Relaxed structures: InTe

Sheets with different numbers of (0001) layers were taken from layered InTe, stacked as in the bulk. Each sheet stands free in vacuum, and its atoms and in-plane lattice relaxed.

InTe (R3m), relaxed in PBE+D3(BJ) (GPAW):
{"group": "R3m", "cell": {"a": 4.307, "c": 25.962}, "sites": [["In", "3a", 0, 0, 0.0027], ["In", "3a", 0, 0, 0.1097], ["Te", "3a", 0, 0, 0.6154], ["Te", "3a", 0, 0, 0.8299]]}
